Relaxed structures: InSb

In InSb, every Sb atom was replaced by P, As or Bi. Each began in the structure of InSb, and the atoms and the lattice relaxed within its symmetry.

InBi (Fm-3m), unstable to distortion according to a learned potential, relaxed in PBEsol (VASP):
{"group": "Fm-3m", "cell": {"a": 6.205}, "sites": [["Bi", "4b", 0, 0, 0.5], ["In", "4a", 0, 0, 0]]}

InAs (Fm-3m), held on the lattice of InSb, relaxed in PBEsol (VASP):
{"group": "Fm-3m", "cell": {"a": 6.037}, "sites": [["As", "4b", 0, 0, 0.5], ["In", "4a", 0, 0, 0]]}
